Relaxed structures: PbTe2

Films of PbTe2 with (100) faces were cut to different thicknesses. Each has the bulk's composition, and bare surfaces. The in-plane lattice was held at the bulk's, and all atoms relaxed.

PbTe2 (I4/mcm), relaxed in r2SCAN (VASP):
{"group": "I4/mcm", "cell": {"a": 7.051, "c": 8.16}, "sites": [["Pb", "4a", 0, 0, 0.25], ["Te", "8h", 0.1395, 0.3605, 0]]}

The (100) surface of PbTe2 (I4/mcm), 3.4 Å film, relaxed in r2SCAN (VASP):
6
Lattice="7.0513 0 0 0 8.1601 0 0 0 14.9716" pbc="T T F"
Te 1.174 0 6.698
Te 5.877 4.08 6.698
Pb 3.526 2.04 7.486
Pb 3.526 6.12 7.486
Te 5.877 0 8.274
Te 1.174 4.08 8.274

The (100) surface of PbTe2 (I4/mcm), 3.4 Å film, relaxed in PBEsol (GPAW):
6
Lattice="6.8967 0 0 0 8.049 0 0 0 14.9716" pbc="T T F"
Te 1.154 0 6.677
Te 5.743 4.024 6.677
Pb 3.448 2.012 7.486
Pb 3.448 6.037 7.486
Te 5.743 0 8.295
Te 1.154 4.024 8.295

The (100) surface of PbTe2 (I4/mcm), 6.9 Å film, relaxed in r2SCAN (VASP):
12
Lattice="7.0513 0 0 0 8.1601 0 0 0 18.4199" pbc="T T F"
Te 1.269 0 6.414
Te 5.782 4.08 6.414
Pb 3.526 2.04 7.804
Pb 3.526 6.12 7.804
Te 6.207 0 8.214
Te 0.844 4.08 8.214
Te 2.681 0 10.206
Te 4.37 4.08 10.206
Pb 0 2.04 10.616
Pb 0 6.12 10.616
Te 4.795 0 12.006
Te 2.256 4.08 12.006

The (100) surface of PbTe2 (I4/mcm), 6.9 Å film, relaxed in PBEsol (GPAW):
12
Lattice="6.8967 0 0 0 8.049 0 0 0 18.4199" pbc="T T F"
Te 1.255 0 6.483
Te 5.642 4.024 6.483
Pb 3.448 2.012 7.815
Pb 3.448 6.037 7.815
Te 6.021 0 8.248
Te 0.876 4.024 8.248
Te 2.572 0 10.172
Te 4.324 4.024 10.172
Pb 0 2.012 10.605
Pb 0 6.037 10.605
Te 4.703 0 11.937
Te 2.194 4.024 11.937

The (100) surface of PbTe2 (I4/mcm), 10.3 Å film, relaxed in r2SCAN (VASP):
18
Lattice="7.0513 0 0 0 8.1601 0 0 0 21.8683" pbc="T T F"
Te 1.122 0 6.48
Te 5.929 4.08 6.48
Pb 3.526 2.04 7.627
Pb 3.526 6.12 7.627
Te 6.101 0 8.326
Te 0.951 4.08 8.326
Te 2.566 0 9.92
Te 4.486 4.08 9.92
Pb 0 2.04 10.934
Pb 0 6.12 10.934
Te 4.486 0 11.949
Te 2.566 4.08 11.949
Te 0.951 0 13.542
Te 6.101 4.08 13.542
Pb 3.526 2.04 14.242
Pb 3.526 6.12 14.242
Te 5.929 0 15.389
Te 1.122 4.08 15.389

The (100) surface of PbTe2 (I4/mcm), 10.3 Å film, relaxed in PBEsol (GPAW):
18
Lattice="6.8967 0 0 0 8.049 0 0 0 21.8683" pbc="T T F"
Te 1.087 0 6.601
Te 5.81 4.024 6.601
Pb 3.448 2.012 7.646
Pb 3.448 6.037 7.646
Te 5.902 0 8.418
Te 0.995 4.024 8.418
Te 2.497 0 9.901
Te 4.4 4.024 9.901
Pb 0 2.012 10.934
Pb 0 6.037 10.934
Te 4.4 0 11.967
Te 2.497 4.024 11.967
Te 0.995 0 13.451
Te 5.902 4.024 13.451
Pb 3.448 2.012 14.222
Pb 3.448 6.037 14.222
Te 5.81 0 15.267
Te 1.087 4.024 15.267

The (100) surface of PbTe2 (I4/mcm), 13.8 Å film, relaxed in r2SCAN (VASP):
24
Lattice="7.0513 0 0 0 8.1601 0 0 0 25.3166" pbc="T T F"
Te 1.148 0 6.444
Te 5.903 4.08 6.444
Pb 3.526 2.04 7.611
Pb 3.526 6.12 7.611
Te 6.109 0 8.269
Te 0.942 4.08 8.269
Te 2.601 0 9.923
Te 4.45 4.08 9.923
Pb 0 2.04 10.832
Pb 0 6.12 10.832
Te 4.535 0 11.93
Te 2.517 4.08 11.93
Te 1.009 0 13.386
Te 6.042 4.08 13.386
Pb 3.526 2.04 14.484
Pb 3.526 6.12 14.484
Te 6.127 0 15.394
Te 0.924 4.08 15.394
Te 2.583 0 17.047
Te 4.468 4.08 17.047
Pb 0 2.04 17.705
Pb 0 6.12 17.705
Te 4.674 0 18.872
Te 2.378 4.08 18.872

The (100) surface of PbTe2 (I4/mcm), 13.8 Å film, relaxed in PBEsol (GPAW):
24
Lattice="6.8967 0 0 0 8.049 0 0 0 25.3166" pbc="T T F"
Te 1.106 0 6.635
Te 5.79 4.024 6.635
Pb 3.448 2.012 7.67
Pb 3.448 6.037 7.67
Te 5.893 0 8.417
Te 1.004 4.024 8.417
Te 2.509 0 9.927
Te 4.388 4.024 9.927
Pb 0 2.012 10.903
Pb 0 6.037 10.903
Te 4.433 0 11.965
Te 2.463 4.024 11.965
Te 0.985 0 13.351
Te 5.911 4.024 13.351
Pb 3.448 2.012 14.414
Pb 3.448 6.037 14.414
Te 5.957 0 15.39
Te 0.939 4.024 15.39
Te 2.444 0 16.9
Te 4.452 4.024 16.9
Pb 0 2.012 17.646
Pb 0 6.037 17.646
Te 4.555 0 18.681
Te 2.342 4.024 18.681
